Relaxed structures: Li2MnO3

In Li2MnO3, every Mn atom was replaced by Cr or Hf. Each began in the structure of Li2MnO3, and the atoms and the lattice relaxed within its symmetry.

Li2CrO3 (C2/m), spin-polarized, not the ground state, relaxed in LDA (VASP):
{"group": "C2/m", "cell": {"a": 4.829, "b": 8.353, "c": 4.929, "beta": 109.75}, "sites": [["Cr", "4g", 0, 0.171, 0], ["Li", "2b", 0, 0.5, 0], ["Li", "2c", 0, 0, 0.5], ["Li", "4h", 0, 0.3416, 0.5], ["O", "4i", 0.2234, 0, 0.2253], ["O", "8j", 0.249, 0.1765, 0.7681]]}

Li2HfO3 (C2/m), relaxed in LDA (VASP):
{"group": "C2/m", "cell": {"a": 5.294, "b": 9.107, "c": 5.111, "beta": 110.53}, "sites": [["Hf", "4g", 0, 0.1679, 0], ["Li", "2b", 0, 0.5, 0], ["Li", "2c", 0, 0, 0.5], ["Li", "4h", 0, 0.347, 0.5], ["O", "4i", 0.2294, 0, 0.2415], ["O", "8j", 0.2457, 0.1741, 0.7651]]}
